Relaxed structures: ScPd6Ga2

Films of ScPd6Ga2 with (010) faces were cut to different thicknesses. Each has the bulk's composition, and bare surfaces. Indices refer to the conventional cell of the ordered crystal (C2/m). The in-plane lattice was held at the bulk's, and all atoms relaxed.

ScPd6Ga2 (C2/m), relaxed in PBEsol:
{"group": "C2/m", "cell": {"a": 9.078, "b": 4.497, "c": 7.872, "beta": 122.93}, "sites": [["Ga", "4i", 0.1867, 0.5, 0.286], ["Pd", "4i", 0.0093, 0, 0.6781], ["Pd", "4i", 0.1449, 0.5, 0.9327], ["Pd", "4i", 0.1734, 0.5, 0.5963], ["Sc", "2a", 0, 0, 0]]}

The (010) surface of ScPd6Ga2 (C2/m), 4.5 Å film, relaxed in r2SCAN:
18
Lattice="8.2177 0.0029 0 -2.8558 7.3877 0 0 0 15.248" pbc="T T F"
Ga 6.323 1.008 6.431
Ga -0.961 6.383 6.431
Pd 5.408 3.37 6.513
Sc 2.681 3.695 6.451
Pd -0.046 4.021 6.513
Pd 0.715 1.227 6.568
Pd 4.646 6.164 6.568
Pd 3.624 1.277 6.719
Pd 1.738 6.113 6.719
Pd 7.274 2.421 8.529
Pd -1.913 4.97 8.529
Pd 5.491 0.329 8.735
Pd 1.966 2.469 8.68
Pd 3.396 4.922 8.68
Pd -0.129 7.062 8.735
Sc 0 0 8.797
Ga 4.575 2.691 8.817
Ga 0.786 4.7 8.817

The (010) surface of ScPd6Ga2 (C2/m), 4.5 Å film, relaxed in PBEsol:
18
Lattice="8.1654 0.005 0 -2.8358 7.3438 0 0 0 15.248" pbc="T T F"
Ga 6.276 0.991 6.423
Sc 2.665 3.674 6.436
Ga -0.946 6.358 6.423
Pd 5.379 3.347 6.52
Pd -0.049 4.001 6.52
Pd 0.705 1.226 6.582
Pd 4.625 6.123 6.582
Pd 3.6 1.268 6.739
Pd 1.73 6.081 6.739
Pd 7.231 2.412 8.509
Pd -1.901 4.937 8.509
Pd 5.452 0.332 8.728
Pd 1.96 2.449 8.666
Pd 3.37 4.9 8.666
Pd -0.122 7.017 8.728
Sc 0 0 8.812
Ga 4.555 2.688 8.825
Ga 0.775 4.661 8.825

The (010) surface of ScPd6Ga2 (C2/m), 6.7 Å film, relaxed in r2SCAN:
27
Lattice="8.2177 0.0029 0 -2.8558 7.3877 0 0 0 17.4959" pbc="T T F"
Ga 6.333 0.86 6.375
Sc 2.681 3.695 6.417
Ga -0.971 6.53 6.375
Pd 0.618 1.344 6.483
Pd 4.744 6.047 6.483
Pd 5.502 3.229 6.595
Pd -0.14 4.162 6.595
Pd 3.557 1.253 6.688
Pd 1.805 6.137 6.688
Sc 0 0 8.748
Pd 5.43 0.428 8.748
Pd -0.869 2.443 8.748
Pd 1.949 2.352 8.748
Ga 4.448 2.746 8.748
Ga 0.914 4.645 8.748
Pd 6.231 4.948 8.748
Pd 3.413 5.038 8.748
Pd -0.068 6.963 8.748
Pd 3.557 1.253 10.808
Pd 1.805 6.137 10.808
Pd 5.502 3.229 10.901
Pd -0.14 4.162 10.901
Pd 0.618 1.344 11.013
Pd 4.744 6.047 11.013
Ga 6.333 0.86 11.121
Sc 2.681 3.695 11.079
Ga -0.971 6.53 11.121

The (010) surface of ScPd6Ga2 (C2/m), 6.7 Å film, relaxed in PBEsol:
27
Lattice="8.1654 0.005 0 -2.8358 7.3438 0 0 0 17.4959" pbc="T T F"
Ga 6.291 0.863 6.386
Sc 2.665 3.674 6.416
Ga -0.962 6.485 6.386
Pd 0.621 1.345 6.507
Pd 4.709 6.004 6.507
Pd 5.47 3.226 6.606
Pd -0.14 4.123 6.606
Pd 3.539 1.248 6.719
Pd 1.791 6.101 6.719
Sc 0 0 8.748
Pd 5.394 0.425 8.748
Pd 1.937 2.331 8.748
Pd -0.868 2.429 8.748
Ga 4.424 2.735 8.748
Ga 0.906 4.614 8.748
Pd 6.198 4.92 8.748
Pd 3.393 5.018 8.748
Pd -0.065 6.924 8.748
Pd 3.539 1.248 10.777
Pd 1.791 6.101 10.777
Pd 5.47 3.226 10.89
Pd -0.14 4.123 10.89
Pd 0.621 1.345 10.989
Pd 4.709 6.004 10.989
Ga 6.291 0.863 11.11
Sc 2.665 3.674 11.08
Ga -0.962 6.485 11.11

The (010) surface of ScPd6Ga2 (C2/m), 9.0 Å film, relaxed in r2SCAN:
36
Lattice="8.2177 0.0029 0 -2.8558 7.3877 0 0 0 19.7439" pbc="T T F"
Sc 2.681 3.695 6.339
Pd 0.568 1.29 6.44
Pd 4.794 6.1 6.44
Ga 6.212 0.897 6.47
Ga -0.85 6.493 6.47
Pd 3.475 1.208 6.672
Pd 5.338 3.325 6.674
Pd 0.024 4.066 6.674
Pd 1.887 6.183 6.672
Pd 7.034 2.329 8.528
Pd -1.672 5.062 8.528
Pd 1.671 2.574 8.614
Pd 3.691 4.816 8.614
Sc 0 0 8.707
Ga 4.255 2.306 8.782
Ga 1.107 5.085 8.782
Pd 5.511 0.041 9.107
Pd -0.149 7.35 9.107
Pd -0.026 3.733 10.636
Pd 5.388 3.657 10.636
Ga 6.643 1.392 10.962
Sc 2.681 3.695 11.037
Ga -1.282 5.998 10.962
Pd 1.01 1.121 11.13
Pd 4.352 6.27 11.13
Pd 3.865 1.369 11.216
Pd 1.497 6.021 11.216
Pd 5.56 0.373 13.07
Pd -0.794 2.487 13.072
Pd 6.155 4.903 13.072
Pd -0.198 7.017 13.07
Pd 2.113 2.405 13.304
Ga 4.687 2.801 13.274
Ga 0.675 4.59 13.274
Pd 3.248 4.986 13.304
Sc 0 0 13.405

The (010) surface of ScPd6Ga2 (C2/m), 9.0 Å film, relaxed in PBEsol:
36
Lattice="8.1654 0.005 0 -2.8358 7.3438 0 0 0 19.7439" pbc="T T F"
Sc 2.665 3.674 6.345
Ga 6.17 0.894 6.488
Pd 0.563 1.286 6.465
Pd 4.766 6.062 6.465
Ga -0.84 6.455 6.488
Pd 3.452 1.204 6.699
Pd 5.309 3.316 6.705
Pd 0.021 4.033 6.705
Pd 1.878 6.144 6.699
Pd 6.984 2.321 8.534
Pd -1.654 5.028 8.534
Pd 1.652 2.562 8.623
Pd 3.677 4.787 8.623
Sc 0 0 8.716
Ga 4.232 2.288 8.801
Ga 1.098 5.061 8.801
Pd 5.476 0.03 9.107
Pd -0.147 7.319 9.107
Pd 5.354 3.649 10.637
Pd -0.024 3.699 10.637
Ga 6.598 1.391 10.943
Ga -1.269 5.957 10.943
Sc 2.665 3.674 11.027
Pd 1.012 1.112 11.121
Pd 4.317 6.236 11.121
Pd 3.847 1.358 11.21
Pd 1.483 5.99 11.21
Pd 5.521 0.363 13.039
Pd -0.787 2.47 13.045
Pd 6.117 4.879 13.045
Pd -0.192 6.985 13.039
Pd 2.102 2.388 13.279
Ga 4.66 2.785 13.256
Ga 0.669 4.563 13.256
Pd 3.228 4.961 13.279
Sc 0 0 13.399
